Computed properties of ZnPb2S2Se (C2)

This crystal was modelled from CdHg2S2Se (C2; itself made from HgS by substitution) by replacing Cd by Zn, then replacing Hg by Pb.

How was it computed?
The geometry is from PBEsol (VASP, 450 eV cutoff) under symmetry constraints. Single-point runs followed with the hybrid HSE06@PBE (GPAW). Values from the machine-learned potential PET-OMAD-S follow a separate relaxation.

Computing times, on virtual CPUs of a shared Intel Xeon server
Method | k-points | One run
PBEsol (VASP) | 7×7×3 | not given
r2SCAN (VASP) | 7×7×3 | not given
r2SCAN0 (VASP) | 4×4×2 | not given
HSE06@PBE (GPAW) | 4×4×2 | 2.3 min on 2 CPUs
PET-OMAD-S | n/a | under 1 s on 1 CPU
One run is the wall time to compute the 6-atom cell from scratch, at fixed geometry with those k-points, plus any analysis of its bands, orbitals and charges, which differs between methods. Semilocal runs correct the energies, forces and stresses of r2SCAN0 (VASP) for a coarse k-mesh, and a single run's time leaves them out.

An atom moved by 0.8 Å as the cell relaxed, so its bonds may not be those that it was built with. Spin-orbit coupling is left out of the properties listed below, though the crystal holds Pb. The formation energy's elemental references include the S8 molecule.

What does the calculation predict?
Method | Band gap (eV) | Formation energy (eV/atom) | Volume per atom (Å³) | Bulk modulus (GPa)
PBEsol | 0.27 | −0.511 | 24.32 | 51
HSE06@PBE | 0.77 | n/a | n/a | n/a
PET-OMAD-S | n/a | −0.529 | 24.22 | 47

r2SCAN0 typically makes a semiconductor's gap 0.7 eV too wide. The hybrid r2SCAN0 in the program VASP disagrees on the band gap, giving 1.70 eV. VdW-DF2 in the program VASP disagrees on the volume per atom, giving 28.61 Å³. The hybrid HSE06 in the program VASP has no result, as its relaxation didn't settle in 14 steps.

What is known of its stability?
At 0 K, PBEsol finds no imaginary vibration at the zone centre.

Where are the atoms?
The crystal is monoclinic (C2). Its primitive cell in fractional coordinates:
a, b, c = 3.975, 3.975, 9.896 Å; α, β, γ = 91.78°, 91.78°, 69.01°
S 0.4608 0.0043 0.3645
S 0.9957 0.5392 0.6355
Se 0.7138 0.2862 0
Zn 0.499 0.501 0.5
Pb 0.2996 0.9689 0.8125
Pb 0.0311 0.7004 0.1875